Relaxed structures: PuPd2Si2

Biaxial strain was applied to PuPd2Si2 in the (110) plane. Positive strain is tensile. Indices refer to the conventional cell of the ordered crystal (I4/mmm). The atoms and the rest of the lattice relaxed, so that the only stress is the imposed one.

PuPd2Si2 (I4/mmm), spin-polarized, relaxed in PBEsol:
{"group": "I4/mmm", "cell": {"a": 4.022, "c": 10.25}, "sites": [["Pd", "4d", 0, 0.5, 0.25], ["Pu", "2a", 0, 0, 0], ["Si", "4e", 0, 0, 0.3864]]}

PuPd2Si2 (I4/mmm), +0.8% biaxial strain in the (110) plane, spin-polarized, relaxed in PBEsol:
{"group": "Fmmm", "cell": {"a": 5.628, "b": 5.733, "c": 10.329}, "sites": [["Pd", "8f", 0.25, 0.25, 0.25], ["Pu", "4a", 0, 0, 0], ["Si", "8i", 0, 0, 0.3867]]}

PuPd2Si2 (I4/mmm), +1.6% biaxial strain in the (110) plane, spin-polarized, relaxed in PBEsol:
{"group": "Fmmm", "cell": {"a": 5.57, "b": 5.779, "c": 10.411}, "sites": [["Pd", "8f", 0.25, 0.25, 0.25], ["Pu", "4a", 0, 0, 0], ["Si", "8i", 0, 0, 0.3869]]}

PuPd2Si2 (I4/mmm), +2.4% biaxial strain in the (110) plane, spin-polarized, relaxed in PBEsol:
{"group": "Fmmm", "cell": {"a": 5.531, "b": 5.824, "c": 10.493}, "sites": [["Pd", "8f", 0.25, 0.25, 0.25], ["Pu", "4a", 0, 0, 0], ["Si", "8i", 0, 0, 0.3868]]}

PuPd2Si2 (I4/mmm), +2.4% biaxial strain in the (110) plane, other dimensions held, spin-polarized, relaxed in PBEsol:
{"group": "Fmmm", "cell": {"a": 5.691, "b": 5.824, "c": 10.493}, "sites": [["Pd", "8f", 0.25, 0.25, 0.25], ["Pu", "4a", 0, 0, 0], ["Si", "8i", 0, 0, 0.3855]]}
